Au4Al3 (I4/mmm)

The starting structure is a calculated one from the Alexandria database (agm003258689).

Our DFT code relaxed the cell in r2SCAN, with our DFT code's soft PAW datasets, plane waves to 500 eV, Gaussian smearing of 0.1 eV. A copy was also relaxed with PBEsol (our DFT code) and the machine-learned potential SevenNet-0.

Computing times, on virtual CPUs of a shared AMD EPYC server
Method | k-points | One run
r2SCAN (our DFT code) | 10×10×10 | 67 s on 1 CPU
r2SCAN (VASP) | 10×10×10 | not given
PBEsol (our DFT code) | 10×10×10 | 38 s on 1 CPU
SCAN+rVV10 (VASP) | 10×10×10 | not given
r2SCAN+SOC (our DFT code) | 10×10×10 | 64 s on 2 CPUs
HSE06 (our DFT code) | 10×10×10 | 41 s on 16 CPUs
SevenNet-0 | n/a | under 1 s on 1 CPU
One run is the wall time to compute the 7-atom cell from scratch, at fixed geometry with those k-points, plus any analysis of its bands, orbitals and charges, which differs between methods.

The density of states is a broadened average over interpolated bands, and can be 20% or more from the value at the Fermi level itself.

data_Au4Al3
_symmetry_space_group_name_H-M 'I4/mmm'
_symmetry_Int_Tables_number 139
_cell_length_a 3.471
_cell_length_b 3.471
_cell_length_c 19.118
_cell_angle_alpha 90
_cell_angle_beta 90
_cell_angle_gamma 90
loop_
_atom_site_label
_atom_site_fract_x
_atom_site_fract_y
_atom_site_fract_z
Al1 0 0 0
Al2 0 0 0.2924
Au1 0 0 0.1567
Au2 0 0 0.4291

Property | r2SCAN | PBEsol | SevenNet-0
Formation energy (eV/atom) | −0.359 | −0.397 | −0.344
Volume per atom (Å³) | 16.45 | 16.22 | 17.12
Bulk modulus (GPa) | n/a | 137 | n/a
Density of states at E_F (states/eV per atom) | 0.12 | 0.13 | n/a
Highest phonon at Γ (cm⁻¹) | n/a | 348 | 308

It has no band gap in r2SCAN. It has none in HSE06 either. The force field EAM disagrees on the highest TO phonon at Γ, giving 217 cm⁻¹.

At 0 K, PBEsol finds no imaginary vibration at the zone centre, though SevenNet-0 finds a vibration that is very soft or unstable.